Relaxed structures: MgZn2O3

Biaxial strain was applied to MgZn2O3 in the (010) plane. Positive strain is tensile. Indices refer to the conventional cell of the ordered crystal (Cm). On the hexagonal axes of the simpler crystal in which Mg and Zn aren't told apart, (010) is of the type {11-20}. The atoms and the rest of the lattice relaxed, so that the only stress is the imposed one.

MgZn2O3 (Cm), -1% biaxial strain in the (010) plane, relaxed in PBE (VASP):
{"group": "Cm", "cell": {"a": 11.823, "b": 3.332, "c": 7.667, "beta": 104.2}, "sites": [["Mg", "2a", 0.22, 0.5, 0.9478], ["Mg", "2a", 0.3888, 0, 0.281], ["O", "2a", 0.0165, 0.5, 0.1526], ["O", "2a", 0.0714, 0.5, 0.7606], ["O", "2a", 0.1849, 0, 0.4847], ["O", "2a", 0.2401, 0, 0.0922], ["O", "2a", 0.348, 0.5, 0.8211], ["O", "2a", 0.4047, 0.5, 0.4234], ["Zn", "2a", 0.0545, 0, 0.6117], ["Zn", "2a", 0.1113, 0, 0.2199], ["Zn", "2a", 0.2785, 0.5, 0.5566], ["Zn", "2a", 0.442, 0, 0.8876]]}

MgZn2O3 (Cm), +1% biaxial strain in the (010) plane, relaxed in PBE (VASP):
{"group": "Cm", "cell": {"a": 12.061, "b": 3.266, "c": 7.822, "beta": 104.2}, "sites": [["Mg", "2a", 0.2205, 0.5, 0.9456], ["Mg", "2a", 0.3888, 0, 0.2791], ["O", "2a", 0.0143, 0.5, 0.1507], ["O", "2a", 0.0721, 0.5, 0.7642], ["O", "2a", 0.1823, 0, 0.4828], ["O", "2a", 0.2406, 0, 0.0955], ["O", "2a", 0.3461, 0.5, 0.8188], ["O", "2a", 0.405, 0.5, 0.4272], ["Zn", "2a", 0.0542, 0, 0.6094], ["Zn", "2a", 0.113, 0, 0.2205], ["Zn", "2a", 0.2797, 0.5, 0.5573], ["Zn", "2a", 0.444, 0, 0.8884]]}

MgZn2O3 (Cm), +2% biaxial strain in the (010) plane, relaxed in PBE (VASP):
{"group": "Cm", "cell": {"a": 12.181, "b": 3.236, "c": 7.9, "beta": 104.2}, "sites": [["Mg", "2a", 0.2207, 0.5, 0.9447], ["Mg", "2a", 0.3888, 0, 0.2783], ["O", "2a", 0.0133, 0.5, 0.1499], ["O", "2a", 0.0725, 0.5, 0.7658], ["O", "2a", 0.1812, 0, 0.4819], ["O", "2a", 0.2408, 0, 0.097], ["O", "2a", 0.3453, 0.5, 0.8177], ["O", "2a", 0.4052, 0.5, 0.4288], ["Zn", "2a", 0.0542, 0, 0.6084], ["Zn", "2a", 0.1136, 0, 0.2208], ["Zn", "2a", 0.2803, 0.5, 0.5575], ["Zn", "2a", 0.4449, 0, 0.8886]]}

MgZn2O3 (Cm), +2% biaxial strain in the (010) plane, other dimensions held, relaxed in PBE (VASP):
{"group": "Cm", "cell": {"a": 12.181, "b": 3.298, "c": 7.9, "beta": 104.2}, "sites": [["Mg", "2a", 0.2206, 0.5, 0.9456], ["Mg", "2a", 0.3888, 0, 0.2792], ["O", "2a", 0.0143, 0.5, 0.1506], ["O", "2a", 0.0721, 0.5, 0.764], ["O", "2a", 0.1823, 0, 0.4829], ["O", "2a", 0.2404, 0, 0.0956], ["O", "2a", 0.3463, 0.5, 0.8187], ["O", "2a", 0.405, 0.5, 0.4274], ["Zn", "2a", 0.0542, 0, 0.6094], ["Zn", "2a", 0.1129, 0, 0.2206], ["Zn", "2a", 0.2796, 0.5, 0.5572], ["Zn", "2a", 0.4442, 0, 0.8882]]}
